Relaxed structures: TaWSe4

One point defect at a time was put into TaWSe4: Ta vacancy; Se-on-W antisite. The perfect cell has 24 atoms. Its lattice was held, and the atoms relaxed.

A neutral Ta vacancy in TaWSe4 (P-6m2), 24-atom cell, relaxed in r2SCAN+rVV10 (VASP):
{"group": "P-6m2", "cell": {"a": 6.764, "c": 13.053}, "sites": [["Se", "2g", 0, 0, 0.1254], ["Se", "2h", "1/3", "2/3", 0.3761], ["Se", "6n", 0.0004, 0.5002, 0.1256], ["Se", "6n", 0.3378, 0.1689, 0.3697], ["Ta", "3k", 0.5087, 0.0174, 0.5], ["W", "1c", "1/3", "2/3", 0], ["W", "3j", 0.3335, 0.1668, 0]]}

A neutral Se-on-W antisite in TaWSe4 (P-6m2), 24-atom cell, relaxed in r2SCAN+rVV10 (VASP):
{"group": "Amm2", "cell": {"a": 13.053, "b": 6.764, "c": 11.715}, "sites": [["Se", "2b", 0.5, 0, 0.8972], ["Se", "4c", 0.1254, 0, 0.3289], ["Se", "4c", 0.1277, 0, 0.8284], ["Se", "4c", 0.3744, 0, 0.6578], ["Se", "4c", 0.3763, 0, 0.1588], ["Se", "8f", 0.1317, 0.2493, 0.5807], ["Se", "8f", 0.368, 0.2285, 0.4111], ["Ta", "2a", 0, 0, 0.1566], ["Ta", "2a", 0, 0, 0.6589], ["Ta", "4d", 0, 0.2456, 0.9181], ["W", "2b", 0.5, 0, 0.3264], ["W", "4e", 0.5, 0.2359, 0.5744]]}
